InGa3Sb2Bi2 (C2)

InGa3Sb2Bi2 was modelled from In2SbBi (I-42d) by replacing 75% of the In by Ga in an ordered pattern.

Method
VASP relaxed the cell in r2SCAN, with PBE PAW potentials (Ga_d, In_d, Sb, Bi_d), a 450 eV cutoff, Gaussian smearing of 0.1 eV. A copy was also relaxed with PBEsol (GPAW).

Computing times, on virtual CPUs of a shared Intel Xeon server
Method | k-points | One run
r2SCAN (VASP) | 7×7×7 | not given
r2SCAN (GPAW) | 7×7×7 | 18 min on 8 CPUs
PBEsol (GPAW) | 7×7×7 | 4.2 min on 8 CPUs
v2-sregTM (VASP) | 7×7×7 | not given
HSE06 (VASP) | 6×6×6 | not given
One run is the wall time to compute the 8-atom cell from scratch, at fixed geometry with those k-points, plus any analysis of its bands, orbitals and charges, which differs between methods. HSE06 (VASP) takes its exact exchange from every second k-point along each axis.

The density of states is a broadened average over interpolated bands, and can be 20% or more from the value at the Fermi level itself.

Structure
The crystal is monoclinic (C2). Its primitive cell in extended XYZ format, in Å:
8
Lattice="-3.1667 3.1746 6.3302 3.1821 -3.1746 6.3379 3.1667 3.1746 -6.3302" pbc="T T T"
Ga 1.593 1.519 4.752
Ga 4.699 1.596 1.59
Ga -1.513 1.596 7.915
In 1.585 1.642 -1.582
Sb 3.112 0.068 3.119
Sb 0.074 0.068 6.386
Bi 0.077 3.104 3.116
Bi 3.109 3.104 6.389

Properties
Property | Method and value
Formation energy (eV/atom) | r2SCAN gives −0.125, PBEsol gives −0.038
Volume per atom (Å³) | r2SCAN gives 31.92, PBEsol gives 31.42
Density of states within 0.4 eV of E_F (states/eV per atom) | r2SCAN gives 0.05, PBEsol gives 0.07

It has no band gap in r2SCAN.

Stability
Its r2SCAN energy of mixing from In2SbBi and Ga2SbBi in the I-42d structure is +8 meV/atom.